CrMoN2 (Cm)

The starting structure is that of MoN (C2/m), with half of the Mo replaced by Cr in one ordered arrangement.

Method
PBEsol: plane-wave DFT, gave the structure

Computing times, on virtual CPUs of a shared Intel Xeon (Granite Rapids) server
Method | k-points | One run
PBEsol | 15×15×7 | 2.3 min on 1 CPU
r2SCAN | 15×15×7 | 1.7 min on 1 CPU
HSE03 | 8×8×4 | 2.9 min on 1 CPU
One run is the wall time to compute the 4-atom cell from scratch, at fixed geometry with those k-points, plus any analysis of its bands, orbitals and charges, which differs between methods.

The relaxed crystal lies within 0.1 Å of the higher symmetry I4mm. In a test of crystals so near a higher symmetry, about one in twenty had stopped over 1 meV per atom short of its minimum. The density of states is a broadened average over interpolated bands, and can be 20% or more from the value at the Fermi level itself. The properties listed below are for a state with no moment on Cr. The Fermi velocity is from interpolated bands, which at times puts it 10 to 20% too low.

Structure
The crystal is monoclinic (Cm). Its primitive cell in POSCAR format:
CrMoN2
1.0
1.9366 -1.9391 -0.1015
1.9366 1.9391 -0.1015
-1.6718 0 5.5756
N Cr Mo
2 1 1
Direct
0.3561 0.3561 0.2097
0.6488 0.6488 0.8009
0.8963 0.8963 0.2873
0.0988 0.0988 0.7021

Properties
Property | PBEsol
Formation energy (eV/atom) | −0.211
Volume per atom (Å³) | 10.30
Density of states at E_F (states/eV per atom) | 0.53
Mean Fermi velocity (10⁵ m/s) | 4.0

It has no band gap in PBEsol, and the states at the Fermi level are mainly Cr d and Mo d. The machine-learned potential SevenNet-0 has no result, as it relaxes the parent to another structure.